Relaxed structures: MgAl2Se4

The Mg and Al atoms of MgAl2Se4 were arranged in different patterns on the sites that they share. All patterns used one cell of 14 atoms with 6 of these sites, and the atoms and the lattice relaxed.

MgAl2Se4 (I-4), relaxed in HSE06 (VASP):
{"group": "I-4", "cell": {"a": 5.774, "c": 10.733}, "sites": [["Al", "2a", 0, 0, 0], ["Al", "2d", 0, 0.5, 0.75], ["Mg", "2b", 0, 0, 0.5], ["Se", "8g", 0.2353, 0.2369, 0.867]]}

MgAl2Se4 (started in I-4), relaxed in PBEsol (VASP):
{"group": "C2", "cell": {"a": 8.099, "b": 10.659, "c": 5.728, "beta": 134.99}, "sites": [["Al", "2a", 0, 0.5, 0], ["Al", "2b", 0, 0.25, 0.5], ["Mg", "2a", 0, 0, 0], ["Se", "4c", 0.2308, 0.6362, 0.9886], ["Se", "4c", 0.2422, 0.3638, 0.4729]]}

MgAl2Se4 (Ama2), relaxed in PBEsol (VASP):
{"group": "Ama2", "cell": {"a": 7.973, "b": 8.018, "c": 10.952}, "sites": [["Al", "4a", 0, 0, 0.5083], ["Al", "4b", 0.25, 0.2307, 0.7512], ["Mg", "4a", 0, 0, 0.9928], ["Se", "4b", 0.25, 0.478, 0.3561], ["Se", "4b", 0.25, 0.4943, 0.8727], ["Se", "8c", 0.0059, 0.2562, 0.1345]]}

MgAl2Se4 (Ama2), relaxed in r2SCAN (VASP):
{"group": "Ama2", "cell": {"a": 8.032, "b": 8.087, "c": 10.995}, "sites": [["Al", "4a", 0, 0, 0.5071], ["Al", "4b", 0.25, 0.2303, 0.751], ["Mg", "4a", 0, 0, 0.9943], ["Se", "4b", 0.25, 0.4852, 0.3603], ["Se", "4b", 0.25, 0.4893, 0.8741], ["Se", "8c", 0.0002, 0.258, 0.1316]]}

MgAl2Se4 (Aem2), relaxed in PBEsol (VASP):
{"group": "Aem2", "cell": {"a": 8.102, "b": 7.941, "c": 10.845}, "sites": [["Al", "4b", 0.5, 0, 0.4923], ["Al", "4c", 0.2555, 0.25, 0.7492], ["Mg", "4a", 0, 0, 0.0048], ["Se", "4c", 0.0019, 0.25, 0.1493], ["Se", "4c", 0.4904, 0.25, 0.126], ["Se", "8d", 0.2618, 0.009, 0.3641]]}

MgAl2Se4 (Aem2), relaxed in r2SCAN (VASP):
{"group": "Aem2", "cell": {"a": 8.158, "b": 8.004, "c": 10.916}, "sites": [["Al", "4b", 0.5, 0, 0.4922], ["Al", "4c", 0.2557, 0.25, 0.7493], ["Mg", "4a", 0, 0, 0.0051], ["Se", "4c", 0.0043, 0.25, 0.646], ["Se", "4c", 0.4962, 0.25, 0.1231], ["Se", "8d", 0.2622, 0.0027, 0.3672]]}
